Computed properties of Ti4InPb (Amm2)

Ti4InPb was built from Ti2Ga (Cmcm) by replacing Ga by Pb, then making a 1 + 1 superlattice of Pb and In (001) planes (on the ordered crystal's own axes).

The geometry is from r2SCAN (VASP, 450 eV cutoff) under symmetry constraints. Single-point runs followed with the hybrid HSE06 (VASP). Values from PBEsol (GPAW) and the machine-learned potential PET-OMat-S follow a separate relaxation.

Computing times, on virtual CPUs of a shared Intel Xeon server
Method | k-points | One run
r2SCAN (VASP) | 11×9×11 | not given
r2SCAN (GPAW) | 11×9×11 | 9.1 min on 8 CPUs
PBEsol (GPAW) | 11×9×11 | 3.5 min on 8 CPUs
LAK (VASP) | 11×9×11 | not given
TM (VASP) | 11×9×11 | not given
HSE06 (VASP) | 10×8×10 | not given
PET-OMat-S | n/a | under 1 s on 1 CPU
One run is the wall time to compute the 6-atom cell from scratch, at fixed geometry with those k-points, plus any analysis of its bands, orbitals and charges, which differs between methods. HSE06 (VASP) takes its exact exchange from every second k-point along each axis.

HSE06 tends to make a metal's bands too wide and its moments too large, so a GGA is often nearer to measurement. The density of states is a broadened average over interpolated bands, and can be 20% or more from the value at the Fermi level itself.

Property | r2SCAN | HSE06 | PBEsol | PET-OMat-S
Formation energy (eV/atom) | −0.156 | n/a | −0.155 | −0.092
Volume per atom (Å³) | 18.82 | n/a | 18.18 | 19.03
Bulk modulus (GPa) | n/a | n/a | n/a | 98
Density of states within 0.4 eV of E_F (states/eV per atom) | 1.00 | 0.65 | 1.12 | n/a

It has no band gap in r2SCAN, and the states at the Fermi level are mainly Ti d. It has none in HSE06 either.

At 0 K, PET-OMat-S finds no imaginary vibration in a supercell of 24 atoms.

The crystal is orthorhombic (Amm2). Its primitive cell in POSCAR format:
Ti4InPb
1.0
-3.8996 0 0
0 0 -4.2905
1.9498 -6.7475 0
Ti In Pb
4 1 1
Direct
0.9153 0.75 0.8305
0.0856 0.25 0.1711
0.2493 0.75 0.4986
0.7476 0.25 0.4951
0.5939 0.75 0.1877
0.4084 0.25 0.8169